Computed properties of CdHgZnSe3 (Cc)

CdHgZnSe3 was derived from Cd2ZnSe3 (Imm2) by replacing 50% of the Cd by Hg in an ordered pattern.

We optimised the atoms and lattice with plane-wave r2SCAN in our DFT code, keeping the symmetry. We then ran the hybrid HSE06 (VASP) on the result. For comparison we relaxed it with PBEsol (our DFT code).

Computing times, on virtual CPUs of a shared AMD EPYC server
Method | k-points | One run
r2SCAN (our DFT code) | 5×5×4 | 2.1 min on 2 CPUs
PBEsol (our DFT code) | 5×5×4 | 2.7 min on 1 CPU
mBJ (VASP) | 5×5×4 | not given
TASK (GPAW) | 5×5×4 | not given
CAM-B3LYP (VASP) | 3×3×2 | not given
HSE06 (VASP) | 3×3×2 | not given
One run is the wall time to compute the 12-atom cell from scratch, at fixed geometry with those k-points, plus any analysis of its bands, orbitals and charges, which differs between methods.

Spin-orbit coupling is left out of the properties listed below, though the crystal holds Hg.

data_CdHgZnSe3
_symmetry_space_group_name_H-M 'Cc'
_symmetry_Int_Tables_number 9
_cell_length_a 7.35
_cell_length_b 12.691
_cell_length_c 7.356
_cell_angle_alpha 90
_cell_angle_beta 110.15
_cell_angle_gamma 90
loop_
_atom_site_label
_atom_site_fract_x
_atom_site_fract_y
_atom_site_fract_z
Zn1 0.2494 0.25 0.4999
Se1 0.3891 0.7482 0.3601
Se2 0.364 0.4085 0.3825
Se3 0.3679 0.092 0.3855
Cd1 0.2507 0.4136 0.0004
Hg1 0.2507 0.0882 0.9997

Band gap (eV): r2SCAN gives 0.58, HSE06 gives 1.09, PBEsol gives 0.09
Formation energy (eV/atom): r2SCAN gives −0.611, PBEsol gives −0.472
Volume per atom (Å³): r2SCAN gives 26.84, PBEsol gives 26.25
Bulk modulus (GPa): PBEsol gives 55
Harmonic-mean electron mass (m_e): r2SCAN gives 0.060
Harmonic-mean hole mass (m_e): r2SCAN gives 0.16

In r2SCAN the gap is direct in this ordered cell; the valence edge is mainly Se p. CAM-B3LYP typically makes a semiconductor's gap 2.5 eV too wide. The hybrid CAM-B3LYP in the program VASP disagrees on the band gap, giving 3.43 eV. mBJ in the program VASP disagrees on the band gap, giving 1.37 eV.

At 0 K, r2SCAN finds no imaginary vibration at the zone centre.